Relaxed structures: Ga2Al2N3P

In Ga2Al2N3P, one Al atom in 8 was replaced by Mg, Zn or Er. All runs used one cell of 32 atoms, in which the atoms and the lattice relaxed.

Ga2Al2N3P (Cmm2), relaxed in PBEsol:
{"group": "Cmm2", "cell": {"a": 6.616, "b": 6.702, "c": 4.677}, "sites": [["Al", "4e", 0, 0.274, 0.4764], ["Ga", "4d", 0.2305, 0.5, 0.0206], ["N", "2b", 0, 0.5, 0.7367], ["N", "4c", 0.25, 0.25, 0.2618], ["P", "2a", 0, 0, 0.7456]]}

Zn substituting for Al in Ga2Al2N3P (Cmm2), 1 in 8, relaxed in PBEsol:
32
Lattice="-0.0331 6.6455 -4.6781 0.0331 6.6455 4.6781 6.7207 0 4.7254" pbc="T T T"
P -0.014 6.645 -3.505
Al 1.821 6.645 -2.228
N 1.674 4.991 -1.206
N 1.674 8.3 -1.206
Ga 0.003 1.806 -0.094
Ga 3.354 5.109 -0.078
Ga 3.354 8.182 -0.078
Ga 0.003 11.485 -0.094
N 0.032 3.326 1.235
P 3.379 3.305 1.212
N 3.35 6.645 1.242
N 0.032 9.965 1.235
P 3.379 9.986 1.212
Al 1.531 3.324 2.459
Al 5.209 3.35 2.492
Al 1.836 6.645 2.469
Al 4.873 6.645 2.479
Al 5.209 9.941 2.492
Al 1.531 9.967 2.459
N 1.699 4.975 3.448
N 1.699 8.316 3.448
N 5.073 1.77 3.548
N 5.05 5.002 3.483
N 5.05 8.289 3.483
N 5.073 11.521 3.548
Ga 6.7 4.859 4.646
Ga 3.36 5.116 4.583
Ga 3.36 8.175 4.583
Ga 6.7 8.432 4.646
N 3.297 6.645 5.824
P 6.692 6.645 5.953
Zn 4.829 6.645 7.189

Er substituting for Al in Ga2Al2N3P (Cmm2), 1 in 8, spin-polarized, relaxed in PBEsol:
32
Lattice="-0.0362 6.7189 -4.707 0.0362 6.7189 4.707 6.7736 0 4.7587" pbc="T T T"
Al 1.736 6.719 -2.26
N 1.67 5.04 -1.223
N 1.67 8.397 -1.223
Ga 0.042 1.873 -0.08
Ga 0.042 11.564 -0.08
Ga 3.331 5.12 -0.02
Ga 3.331 8.317 -0.02
P 3.428 3.303 1.235
P 0.059 6.719 1.175
P 6.713 6.719 1.167
P 3.428 10.135 1.235
N 0.057 3.364 1.252
N 3.377 6.719 1.262
N 0.057 10.073 1.252
Al 1.563 3.355 2.467
Al 5.276 3.447 2.518
Al 1.86 6.719 2.504
Al 4.916 6.719 2.486
Al 5.276 9.991 2.518
Al 1.563 10.082 2.467
N 1.719 5.013 3.45
N 5.091 5.089 3.499
N 5.091 8.348 3.499
N 1.719 8.425 3.45
N 5.164 1.924 3.624
N 5.164 11.514 3.624
Ga 3.37 5.164 4.571
Ga 3.37 8.273 4.571
Ga 6.745 4.898 4.675
Ga 6.745 8.54 4.675
N 3.236 6.719 5.767
Er 4.794 6.719 7.344
